Relaxed structures: LiNbO3

In LiNbO3, one Nb atom in 8 was replaced by Ru, Sn or Ta. All runs used one cell of 40 atoms, in which the atoms and the lattice relaxed.

LiNbO3 (R-3), relaxed in SOGGA11 (VASP):
{"group": "R-3", "cell": {"a": 5.168, "c": 14.376}, "sites": [["Li", "6c", 0, 0, 0.1443], ["Nb", "6c", 0, 0, 0.3531], ["O", "18f", 0.0152, 0.3732, 0.923]]}

LiNbO3 (R-3), relaxed in HSEsol (our DFT code):
{"group": "R-3", "cell": {"a": 5.166, "c": 14.099}, "sites": [["Li", "6c", 0, 0, 0.143], ["Nb", "6c", 0, 0, 0.3553], ["O", "18f", 0.0164, 0.6366, 0.9226]]}

Ru substituting for Nb in LiNbO3 (R-3), 1 in 8, spin-polarized, relaxed in r2SCAN (our DFT code):
{"group": "R3", "cell": {"a": 10.381, "c": 14.198}, "sites": [["Li", "3a", 0, 0, 0.1437], ["Li", "3a", 0, 0, 0.8575], ["Li", "9b", 0.0013, 0.5005, 0.1417], ["Li", "9b", 0.1675, 0.8278, 0.1914], ["Nb", "3a", 0, 0, 0.3578], ["Nb", "9b", 0.003, 0.5011, 0.3546], ["Nb", "9b", 0.1664, 0.8329, 0.9768], ["O", "9b", 0.0063, 0.818, 0.076], ["O", "9b", 0.0073, 0.8504, 0.7441], ["O", "9b", 0.0073, 0.3186, 0.0778], ["O", "9b", 0.0184, 0.1686, 0.5906], ["O", "9b", 0.0221, 0.6747, 0.5872], ["O", "9b", 0.1503, 0.4739, 0.5875], ["O", "9b", 0.1578, 0.0134, 0.2564], ["O", "9b", 0.1759, 0.1534, 0.4116], ["Ru", "3a", 0, 0, 0.6537]]}

Ru substituting for Nb in LiNbO3 (R-3), 1 in 8, spin-polarized, relaxed in PBEsol (our DFT code):
{"group": "R3", "cell": {"a": 10.349, "c": 14.164}, "sites": [["Li", "3a", 0, 0, 0.1435], ["Li", "3a", 0, 0, 0.8575], ["Li", "9b", 0.002, 0.5004, 0.1418], ["Li", "9b", 0.1672, 0.8285, 0.1913], ["Nb", "3a", 0, 0, 0.357], ["Nb", "9b", 0.0001, 0.5002, 0.6442], ["Nb", "9b", 0.0034, 0.5016, 0.354], ["O", "9b", 0.0064, 0.85, 0.7442], ["O", "9b", 0.0066, 0.8181, 0.0761], ["O", "9b", 0.0076, 0.3184, 0.0779], ["O", "9b", 0.0185, 0.1688, 0.5905], ["O", "9b", 0.0223, 0.675, 0.5872], ["O", "9b", 0.1504, 0.4734, 0.5873], ["O", "9b", 0.1575, 0.0133, 0.2562], ["O", "9b", 0.1763, 0.1533, 0.4117], ["Ru", "3a", 0, 0, 0.6545]]}

Ru substituting for Nb in LiNbO3 (R-3), 1 in 8, spin-polarized, relaxed in r2SCAN+D3(BJ)-ATM (our DFT code):
{"group": "R3", "cell": {"a": 10.351, "c": 14.096}, "sites": [["Li", "3a", 0, 0, 0.1436], ["Li", "3a", 0, 0, 0.8576], ["Li", "9b", 0.0018, 0.5006, 0.1419], ["Li", "9b", 0.1674, 0.8284, 0.1913], ["Nb", "3a", 0, 0, 0.3581], ["Nb", "9b", 0.0031, 0.5012, 0.3548], ["Nb", "9b", 0.1665, 0.833, 0.9766], ["O", "9b", 0.0066, 0.8188, 0.0764], ["O", "9b", 0.0066, 0.85, 0.7446], ["O", "9b", 0.0076, 0.3192, 0.0782], ["O", "9b", 0.0182, 0.1689, 0.59], ["O", "9b", 0.0217, 0.6749, 0.5868], ["O", "9b", 0.151, 0.4743, 0.5871], ["O", "9b", 0.1575, 0.0125, 0.256], ["O", "9b", 0.1763, 0.1541, 0.412], ["Ru", "3a", 0, 0, 0.6535]]}

Ru substituting for Nb in LiNbO3 (R-3), 1 in 8, spin-polarized, relaxed in HSE06 (our DFT code):
{"group": "R3", "cell": {"a": 10.358, "c": 14.283}, "sites": [["Li", "3a", 0, 0, 0.1436], ["Li", "3a", 0, 0, 0.8583], ["Li", "9b", 0.1668, 0.833, 0.4737], ["Li", "9b", 0.1681, 0.8256, 0.1923], ["Nb", "3a", 0, 0, 0.3569], ["Nb", "9b", 0.0028, 0.5009, 0.3537], ["Nb", "9b", 0.1663, 0.8329, 0.9777], ["O", "9b", 0.0056, 0.8166, 0.0751], ["O", "9b", 0.0068, 0.3175, 0.0766], ["O", "9b", 0.0087, 0.8514, 0.7432], ["O", "9b", 0.0182, 0.1672, 0.592], ["O", "9b", 0.023, 0.6744, 0.5881], ["O", "9b", 0.1491, 0.4733, 0.5884], ["O", "9b", 0.1584, 0.0151, 0.2573], ["O", "9b", 0.1754, 0.1523, 0.4107], ["Ru", "3a", 0, 0, 0.6547]]}

Ru substituting for Nb in LiNbO3 (R-3), 1 in 8, spin-polarized, relaxed in HSEsol (our DFT code):
{"group": "R3", "cell": {"a": 10.29, "c": 14.085}, "sites": [["Li", "3a", 0, 0, 0.1437], ["Li", "3a", 0, 0, 0.8578], ["Li", "9b", 0.0008, 0.5003, 0.1413], ["Li", "9b", 0.1677, 0.8273, 0.1916], ["Nb", "3a", 0, 0, 0.3569], ["Nb", "9b", 0.0031, 0.5012, 0.3537], ["Nb", "9b", 0.1664, 0.833, 0.9777], ["O", "9b", 0.0063, 0.8173, 0.0758], ["O", "9b", 0.0075, 0.3179, 0.0773], ["O", "9b", 0.0077, 0.8513, 0.7437], ["O", "9b", 0.0184, 0.1678, 0.5913], ["O", "9b", 0.0231, 0.6751, 0.5876], ["O", "9b", 0.1497, 0.4731, 0.5878], ["O", "9b", 0.1576, 0.0141, 0.2568], ["O", "9b", 0.1761, 0.153, 0.4112], ["Ru", "3a", 0, 0, 0.6546]]}

Sn substituting for Nb in LiNbO3 (R-3), 1 in 8, spin-polarized, relaxed in r2SCAN (our DFT code):
{"group": "R3", "cell": {"a": 10.451, "c": 14.215}, "sites": [["Li", "3a", 0, 0, 0.1434], ["Li", "3a", 0, 0, 0.8601], ["Li", "9b", 0.0004, 0.4996, 0.1427], ["Li", "9b", 0.1664, 0.3378, 0.1911], ["Nb", "3a", 0, 0, 0.3566], ["Nb", "9b", 0.1665, 0.3336, 0.977], ["Nb", "9b", 0.167, 0.8315, 0.6888], ["O", "9b", 0.0084, 0.3181, 0.0773], ["O", "9b", 0.0091, 0.8204, 0.0773], ["O", "9b", 0.0123, 0.85, 0.744], ["O", "9b", 0.021, 0.1838, 0.5875], ["O", "9b", 0.023, 0.6743, 0.5887], ["O", "9b", 0.1533, 0.4796, 0.5891], ["O", "9b", 0.1586, 0.0151, 0.2557], ["O", "9b", 0.1744, 0.1519, 0.4112], ["Sn", "3a", 0, 0, 0.649]]}

Sn substituting for Nb in LiNbO3 (R-3), 1 in 8, spin-polarized, relaxed in PBEsol (our DFT code):
{"group": "R3", "cell": {"a": 10.427, "c": 14.176}, "sites": [["Li", "3a", 0, 0, 0.1435], ["Li", "3a", 0, 0, 0.8584], ["Li", "9b", 0.0015, 0.5002, 0.1431], ["Li", "9b", 0.1656, 0.3374, 0.1913], ["Nb", "3a", 0, 0, 0.3556], ["Nb", "9b", 0.1668, 0.3337, 0.9778], ["Nb", "9b", 0.1675, 0.832, 0.6884], ["O", "9b", 0.0091, 0.3179, 0.0779], ["O", "9b", 0.0096, 0.8204, 0.0775], ["O", "9b", 0.0126, 0.8501, 0.7443], ["O", "9b", 0.0225, 0.1858, 0.5867], ["O", "9b", 0.0231, 0.6742, 0.5886], ["O", "9b", 0.1531, 0.4789, 0.5891], ["O", "9b", 0.1582, 0.0151, 0.2555], ["O", "9b", 0.1748, 0.1516, 0.4113], ["Sn", "3a", 0, 0, 0.6475]]}

Sn substituting for Nb in LiNbO3 (R-3), 1 in 8, spin-polarized, relaxed in r2SCAN+D3(BJ)-ATM (our DFT code):
{"group": "R3", "cell": {"a": 10.421, "c": 14.115}, "sites": [["Li", "3a", 0, 0, 0.1436], ["Li", "3a", 0, 0, 0.8598], ["Li", "9b", 0.0005, 0.4994, 0.1427], ["Li", "9b", 0.1666, 0.3373, 0.191], ["Nb", "3a", 0, 0, 0.3569], ["Nb", "9b", 0.1664, 0.3337, 0.9768], ["Nb", "9b", 0.1668, 0.8315, 0.6891], ["O", "9b", 0.0083, 0.3188, 0.0777], ["O", "9b", 0.0095, 0.821, 0.0778], ["O", "9b", 0.0113, 0.8495, 0.7445], ["O", "9b", 0.0211, 0.1842, 0.5869], ["O", "9b", 0.0223, 0.6742, 0.5883], ["O", "9b", 0.1541, 0.48, 0.5887], ["O", "9b", 0.1581, 0.0142, 0.2553], ["O", "9b", 0.1748, 0.1525, 0.4116], ["Sn", "3a", 0, 0, 0.6486]]}

Ta substituting for Nb in LiNbO3 (R-3), 1 in 8, relaxed in r2SCAN (our DFT code):
{"group": "R3", "cell": {"a": 10.419, "c": 14.222}, "sites": [["Li", "3a", 0, 0, 0.1432], ["Li", "3a", 0, 0, 0.8586], ["Li", "9b", 0.0021, 0.5013, 0.1438], ["Li", "9b", 0.1663, 0.3355, 0.1905], ["Nb", "3a", 0, 0, 0.356], ["Nb", "9b", 0.1657, 0.3335, 0.689], ["Nb", "9b", 0.1659, 0.8323, 0.977], ["O", "9b", 0.0075, 0.8184, 0.0772], ["O", "9b", 0.0084, 0.3191, 0.0778], ["O", "9b", 0.0145, 0.8563, 0.7442], ["O", "9b", 0.0223, 0.6748, 0.5884], ["O", "9b", 0.0228, 0.1747, 0.5887], ["O", "9b", 0.152, 0.4776, 0.589], ["O", "9b", 0.1586, 0.0146, 0.2555], ["O", "9b", 0.1747, 0.1524, 0.4108], ["Ta", "3a", 0, 0, 0.6462]]}

Ta substituting for Nb in LiNbO3 (R-3), 1 in 8, relaxed in PBEsol (our DFT code):
{"group": "R3", "cell": {"a": 10.393, "c": 14.185}, "sites": [["Li", "3a", 0, 0, 0.1431], ["Li", "3a", 0, 0, 0.8586], ["Li", "9b", 0.002, 0.5012, 0.1436], ["Li", "9b", 0.1662, 0.3353, 0.1906], ["Nb", "3a", 0, 0, 0.3553], ["Nb", "9b", 0.1659, 0.3337, 0.6884], ["Nb", "9b", 0.1661, 0.8325, 0.9777], ["O", "9b", 0.008, 0.8185, 0.0774], ["O", "9b", 0.0087, 0.319, 0.0779], ["O", "9b", 0.0145, 0.8564, 0.7443], ["O", "9b", 0.0227, 0.675, 0.5884], ["O", "9b", 0.0231, 0.1753, 0.5885], ["O", "9b", 0.1521, 0.4773, 0.5889], ["O", "9b", 0.1582, 0.0145, 0.2554], ["O", "9b", 0.1751, 0.1524, 0.4109], ["Ta", "3a", 0, 0, 0.6466]]}

Ta substituting for Nb in LiNbO3 (R-3), 1 in 8, relaxed in r2SCAN+D3(BJ)-ATM (our DFT code):
{"group": "R3", "cell": {"a": 10.391, "c": 14.119}, "sites": [["Li", "3a", 0, 0, 0.1432], ["Li", "3a", 0, 0, 0.8587], ["Li", "9b", 0.0019, 0.501, 0.1436], ["Li", "9b", 0.1664, 0.3353, 0.1906], ["Nb", "3a", 0, 0, 0.3563], ["Nb", "9b", 0.1658, 0.3336, 0.6892], ["Nb", "9b", 0.1661, 0.8324, 0.9768], ["O", "9b", 0.0079, 0.8192, 0.0777], ["O", "9b", 0.0086, 0.3197, 0.0782], ["O", "9b", 0.0137, 0.8558, 0.7446], ["O", "9b", 0.0218, 0.675, 0.5881], ["O", "9b", 0.0224, 0.175, 0.5883], ["O", "9b", 0.1528, 0.478, 0.5886], ["O", "9b", 0.1583, 0.0138, 0.2551], ["O", "9b", 0.175, 0.1531, 0.4112], ["Ta", "3a", 0, 0, 0.646]]}

Ta substituting for Nb in LiNbO3 (R-3), 1 in 8, relaxed in HSE06 (our DFT code):
{"group": "R3", "cell": {"a": 10.4, "c": 14.3}, "sites": [["Li", "3a", 0, 0, 0.1428], ["Li", "3a", 0, 0, 0.8594], ["Li", "9b", 0.0029, 0.5022, 0.1435], ["Li", "9b", 0.1655, 0.3356, 0.1911], ["Nb", "3a", 0, 0, 0.3549], ["Nb", "9b", 0.1655, 0.3338, 0.6881], ["Nb", "9b", 0.1656, 0.832, 0.9779], ["O", "9b", 0.0068, 0.8171, 0.0763], ["O", "9b", 0.0082, 0.3179, 0.077], ["O", "9b", 0.0161, 0.8571, 0.7433], ["O", "9b", 0.0232, 0.6745, 0.5893], ["O", "9b", 0.0235, 0.1749, 0.5894], ["O", "9b", 0.1508, 0.4772, 0.59], ["O", "9b", 0.1592, 0.0161, 0.2563], ["O", "9b", 0.1741, 0.1512, 0.4099], ["Ta", "3a", 0, 0, 0.647]]}

Ta substituting for Nb in LiNbO3 (R-3), 1 in 8, relaxed in HSEsol (our DFT code):
{"group": "R3", "cell": {"a": 10.335, "c": 14.105}, "sites": [["Li", "3a", 0, 0, 0.1431], ["Li", "3a", 0, 0, 0.8588], ["Li", "9b", 0.0024, 0.5013, 0.1436], ["Li", "9b", 0.1661, 0.3352, 0.1906], ["Nb", "3a", 0, 0, 0.3551], ["Nb", "9b", 0.166, 0.3338, 0.6881], ["Nb", "9b", 0.1661, 0.8325, 0.978], ["O", "9b", 0.0078, 0.8179, 0.077], ["O", "9b", 0.0086, 0.3184, 0.0774], ["O", "9b", 0.0153, 0.8569, 0.7439], ["O", "9b", 0.0232, 0.675, 0.5889], ["O", "9b", 0.0237, 0.1755, 0.5888], ["O", "9b", 0.1516, 0.4771, 0.5893], ["O", "9b", 0.1584, 0.0153, 0.2558], ["O", "9b", 0.1748, 0.1517, 0.4105], ["Ta", "3a", 0, 0, 0.6468]]}
